Relaxed structures: PdCu

The amount of Si in PdCu was varied, by putting it in place of one Cu atom in cells of 32, 16 and 8 atoms. In each cell the atoms and the lattice relaxed.

PdCu (Pm-3m), relaxed in vdW-DF3-opt1 (Quantum ESPRESSO):
{"group": "Pm-3m", "cell": {"a": 2.971}, "sites": [["Cu", "1b", 0.5, 0.5, 0.5], ["Pd", "1a", 0, 0, 0]]}

Si substituting for Cu in PdCu (Pm-3m), 6.25% Si, relaxed in r2SCAN (our DFT code):
{"group": "Fm-3m", "cell": {"a": 11.91}, "sites": [["Cu", "4b", 0, 0, 0.5], ["Cu", "8c", 0.25, 0.25, 0.25], ["Cu", "24d", 0, 0.25, 0.25], ["Cu", "24e", 0, 0, 0.2555], ["Pd", "32f", 0.121, 0.121, 0.121], ["Pd", "32f", 0.1262, 0.1262, 0.3738], ["Si", "4a", 0, 0, 0]]}

Si substituting for Cu in PdCu (Pm-3m), 6.25% Si, relaxed in PBEsol (our DFT code):
{"group": "Fm-3m", "cell": {"a": 11.841}, "sites": [["Cu", "4b", 0, 0, 0.5], ["Cu", "8c", 0.25, 0.25, 0.25], ["Cu", "24d", 0, 0.25, 0.25], ["Cu", "24e", 0, 0, 0.2552], ["Pd", "32f", 0.1213, 0.1213, 0.1213], ["Pd", "32f", 0.1261, 0.1261, 0.3739], ["Si", "4a", 0, 0, 0]]}

Si substituting for Cu in PdCu (Pm-3m), 6.25% Si, relaxed in r2SCAN-L (VASP):
{"group": "Fm-3m", "cell": {"a": 12.004}, "sites": [["Cu", "4b", 0, 0, 0.5], ["Cu", "8c", 0.25, 0.25, 0.25], ["Cu", "24d", 0, 0.25, 0.25], ["Cu", "24e", 0, 0, 0.2557], ["Pd", "32f", 0.1209, 0.1209, 0.1209], ["Pd", "32f", 0.1263, 0.1263, 0.3737], ["Si", "4a", 0, 0, 0]]}

Si substituting for Cu in PdCu (Pm-3m), 6.25% Si, relaxed in r2SCAN+SOC (our DFT code):
{"group": "Fm-3m", "cell": {"a": 11.91}, "sites": [["Cu", "4b", 0, 0, 0.5], ["Cu", "8c", 0.25, 0.25, 0.25], ["Cu", "24d", 0, 0.25, 0.25], ["Cu", "24e", 0, 0, 0.2555], ["Pd", "32f", 0.121, 0.121, 0.121], ["Pd", "32f", 0.1262, 0.1262, 0.3738], ["Si", "4a", 0, 0, 0]]}

Si substituting for Cu in PdCu (Pm-3m), 6.25% Si, relaxed in HSE06 (our DFT code):
{"group": "Fm-3m", "cell": {"a": 11.984}, "sites": [["Cu", "4b", 0, 0, 0.5], ["Cu", "8c", 0.25, 0.25, 0.25], ["Cu", "24d", 0, 0.25, 0.25], ["Cu", "24e", 0, 0, 0.2559], ["Pd", "32f", 0.1199, 0.1199, 0.1199], ["Pd", "32f", 0.1264, 0.1264, 0.3736], ["Si", "4a", 0, 0, 0]]}

Si substituting for Cu in PdCu (Pm-3m), 12.5% Si, relaxed in r2SCAN (our DFT code):
{"group": "Pm-3m", "cell": {"a": 5.95}, "sites": [["Cu", "1b", 0.5, 0.5, 0.5], ["Cu", "3c", 0, 0.5, 0.5], ["Cu", "3d", 0, 0, 0.5], ["Pd", "8g", 0.2444, 0.2444, 0.2444], ["Si", "1a", 0, 0, 0]]}

Si substituting for Cu in PdCu (Pm-3m), 12.5% Si, relaxed in PBEsol (our DFT code):
{"group": "Pm-3m", "cell": {"a": 5.918}, "sites": [["Cu", "1b", 0.5, 0.5, 0.5], ["Cu", "3c", 0, 0.5, 0.5], ["Cu", "3d", 0, 0, 0.5], ["Pd", "8g", 0.2448, 0.2448, 0.2448], ["Si", "1a", 0, 0, 0]]}

Si substituting for Cu in PdCu (Pm-3m), 12.5% Si, relaxed in r2SCAN-L (VASP):
{"group": "Pm-3m", "cell": {"a": 5.999}, "sites": [["Cu", "1b", 0.5, 0.5, 0.5], ["Cu", "3c", 0, 0.5, 0.5], ["Cu", "3d", 0, 0, 0.5], ["Pd", "8g", 0.2443, 0.2443, 0.2443], ["Si", "1a", 0, 0, 0]]}

Si substituting for Cu in PdCu (Pm-3m), 12.5% Si, relaxed in r2SCAN+SOC (our DFT code):
{"group": "Pm-3m", "cell": {"a": 5.95}, "sites": [["Cu", "1b", 0.5, 0.5, 0.5], ["Cu", "3c", 0, 0.5, 0.5], ["Cu", "3d", 0, 0, 0.5], ["Pd", "8g", 0.2444, 0.2444, 0.2444], ["Si", "1a", 0, 0, 0]]}

Si substituting for Cu in PdCu (Pm-3m), 12.5% Si, relaxed in HSE06 (our DFT code):
{"group": "Pm-3m", "cell": {"a": 5.982}, "sites": [["Cu", "1b", 0.5, 0.5, 0.5], ["Cu", "3c", 0, 0.5, 0.5], ["Cu", "3d", 0, 0, 0.5], ["Pd", "8g", 0.2426, 0.2426, 0.2426], ["Si", "1a", 0, 0, 0]]}

Si substituting for Cu in PdCu (Pm-3m), 25% Si, relaxed in r2SCAN (our DFT code):
{"group": "Im-3m", "cell": {"a": 5.954}, "sites": [["Cu", "6b", 0, 0, 0.5], ["Pd", "8c", 0.25, 0.25, 0.25], ["Si", "2a", 0, 0, 0]]}

Si substituting for Cu in PdCu (Pm-3m), 25% Si, relaxed in PBEsol (our DFT code):
{"group": "Im-3m", "cell": {"a": 5.922}, "sites": [["Cu", "6b", 0, 0, 0.5], ["Pd", "8c", 0.25, 0.25, 0.25], ["Si", "2a", 0, 0, 0]]}

Si substituting for Cu in PdCu (Pm-3m), 25% Si, relaxed in vdW-DF3-opt1 (Quantum ESPRESSO):
{"group": "Im-3m", "cell": {"a": 5.947}, "sites": [["Cu", "6b", 0, 0, 0.5], ["Pd", "8c", 0.25, 0.25, 0.25], ["Si", "2a", 0, 0, 0]]}

Si substituting for Cu in PdCu (Pm-3m), 25% Si, relaxed in r2SCAN-L (VASP):
{"group": "Im-3m", "cell": {"a": 6.001}, "sites": [["Cu", "6b", 0, 0, 0.5], ["Pd", "8c", 0.25, 0.25, 0.25], ["Si", "2a", 0, 0, 0]]}

Si substituting for Cu in PdCu (Pm-3m), 25% Si, relaxed in r2SCAN+SOC (our DFT code):
{"group": "Im-3m", "cell": {"a": 5.954}, "sites": [["Cu", "6b", 0, 0, 0.5], ["Pd", "8c", 0.25, 0.25, 0.25], ["Si", "2a", 0, 0, 0]]}

Si substituting for Cu in PdCu (Pm-3m), 25% Si, relaxed in HSE06 (our DFT code):
{"group": "Im-3m", "cell": {"a": 5.975}, "sites": [["Cu", "6b", 0, 0, 0.5], ["Pd", "8c", 0.25, 0.25, 0.25], ["Si", "2a", 0, 0, 0]]}
